Relaxed structures: Ag6Al

In Ag6Al, a fraction x of the Ag atoms was replaced by Pd. Every composition used one cell of 7 atoms with 6 of these sites, and the atoms and the lattice relaxed.

Ag6Al (R-3), relaxed in PBEsol (VASP):
{"group": "R-3", "cell": {"a": 7.548, "c": 6.984}, "sites": [["Ag", "18f", 0.0509, 0.8124, 0.6696], ["Al", "3a", 0, 0, 0]]}

Ag2Pd4Al (P1), relaxed in PBEsol (VASP) (doubtful: the result may have an error that comes from the set-up or the analysis):
7
Lattice="3.6534 2.1125 2.2848 -3.6121 2.1059 2.2238 0.015 -4.2523 2.2859" pbc="T T T"
Pd 1.573 0.335 2.25
Pd -1.02 1.205 2.224
Ag -0.507 -1.521 2.269
Ag -1.524 -0.309 4.515
Pd 0.532 1.495 4.543
Al 0.057 4.14 4.505
Pd 1.1 -1.229 4.586

AgPd5Al (P1), relaxed in PBEsol (VASP) (doubtful: the result may have an error that comes from the set-up or the analysis):
7
Lattice="3.6107 2.064 2.2302 -3.6334 2.0914 2.2412 0.0125 -4.2104 2.2872" pbc="T T T"
Pd 1.549 0.297 2.225
Pd -1.046 1.178 2.239
Ag -0.519 -1.507 2.281
Pd 1.05 -1.241 4.547
Pd -1.57 -0.336 4.537
Pd 0.478 1.473 4.505
Al 0.018 -0.084 6.701

Pd6Al (R-3), relaxed in PBEsol (VASP):
{"group": "R-3", "cell": {"a": 7.21, "c": 6.702}, "sites": [["Al", "3a", 0, 0, 0], ["Pd", "18f", 0.0495, 0.81, 0.6686]]}
